Relaxed structures: Hf5Ga3

Biaxial strain was applied to Hf5Ga3 in the (0001) plane. Positive strain is tensile. The atoms and the rest of the lattice relaxed, so that the only stress is the imposed one.

Hf5Ga3 (P63/mcm), -2.4% biaxial strain in the (0001) plane, relaxed in r2SCAN (VASP):
{"group": "P6_3/mcm", "cell": {"a": 7.752, "c": 5.758}, "sites": [["Ga", "6g", 0, 0.395, 0.75], ["Hf", "4d", "1/3", "2/3", 0], ["Hf", "6g", 0, 0.2421, 0.25]]}

Hf5Ga3 (P63/mcm), -2.4% biaxial strain in the (0001) plane, relaxed in PBEsol (VASP):
{"group": "P6_3/mcm", "cell": {"a": 7.718, "c": 5.702}, "sites": [["Ga", "6g", 0, 0.3962, 0.75], ["Hf", "4d", "1/3", "2/3", 0], ["Hf", "6g", 0, 0.2404, 0.25]]}

Hf5Ga3 (P63/mcm), -1.2% biaxial strain in the (0001) plane, relaxed in r2SCAN (VASP):
{"group": "P6_3/mcm", "cell": {"a": 7.848, "c": 5.716}, "sites": [["Ga", "6g", 0, 0.3938, 0.75], ["Hf", "4d", "1/3", "2/3", 0], ["Hf", "6g", 0, 0.2425, 0.25]]}

Hf5Ga3 (P63/mcm), -1.2% biaxial strain in the (0001) plane, relaxed in PBEsol (VASP):
{"group": "P6_3/mcm", "cell": {"a": 7.813, "c": 5.656}, "sites": [["Ga", "6g", 0, 0.3949, 0.75], ["Hf", "4d", "1/3", "2/3", 0], ["Hf", "6g", 0, 0.2409, 0.25]]}

Hf5Ga3 (P63/mcm), +1.2% biaxial strain in the (0001) plane, relaxed in r2SCAN (VASP):
{"group": "P6_3/mcm", "cell": {"a": 8.038, "c": 5.635}, "sites": [["Ga", "6g", 0, 0.3914, 0.75], ["Hf", "4d", "1/3", "2/3", 0], ["Hf", "6g", 0, 0.2429, 0.25]]}

Hf5Ga3 (P63/mcm), +1.2% biaxial strain in the (0001) plane, relaxed in PBEsol (VASP):
{"group": "P6_3/mcm", "cell": {"a": 8.002, "c": 5.565}, "sites": [["Ga", "6g", 0, 0.3921, 0.75], ["Hf", "4d", "1/3", "2/3", 0], ["Hf", "6g", 0, 0.2414, 0.25]]}

Hf5Ga3 (P63/mcm), +2.4% biaxial strain in the (0001) plane, relaxed in r2SCAN (VASP):
{"group": "P6_3/mcm", "cell": {"a": 8.134, "c": 5.593}, "sites": [["Ga", "6g", 0, 0.3902, 0.75], ["Hf", "4d", "1/3", "2/3", 0], ["Hf", "6g", 0, 0.2427, 0.25]]}

Hf5Ga3 (P63/mcm), +2.4% biaxial strain in the (0001) plane, relaxed in PBEsol (VASP):
{"group": "P6_3/mcm", "cell": {"a": 8.097, "c": 5.512}, "sites": [["Ga", "6g", 0, 0.3907, 0.75], ["Hf", "4d", "1/3", "2/3", 0], ["Hf", "6g", 0, 0.2414, 0.25]]}

Hf5Ga3 (P63/mcm), +2.4% biaxial strain in the (0001) plane, other dimensions held, relaxed in r2SCAN (VASP):
{"group": "P6_3/mcm", "cell": {"a": 8.134, "c": 5.674}, "sites": [["Ga", "6g", 0, 0.3905, 0.75], ["Hf", "4d", "1/3", "2/3", 0], ["Hf", "6g", 0, 0.2435, 0.25]]}

Hf5Ga3 (P63/mcm), +2.4% biaxial strain in the (0001) plane, other dimensions held, relaxed in PBEsol (VASP):
{"group": "P6_3/mcm", "cell": {"a": 8.097, "c": 5.61}, "sites": [["Ga", "6g", 0, 0.3912, 0.75], ["Hf", "4d", "1/3", "2/3", 0], ["Hf", "6g", 0, 0.2422, 0.25]]}
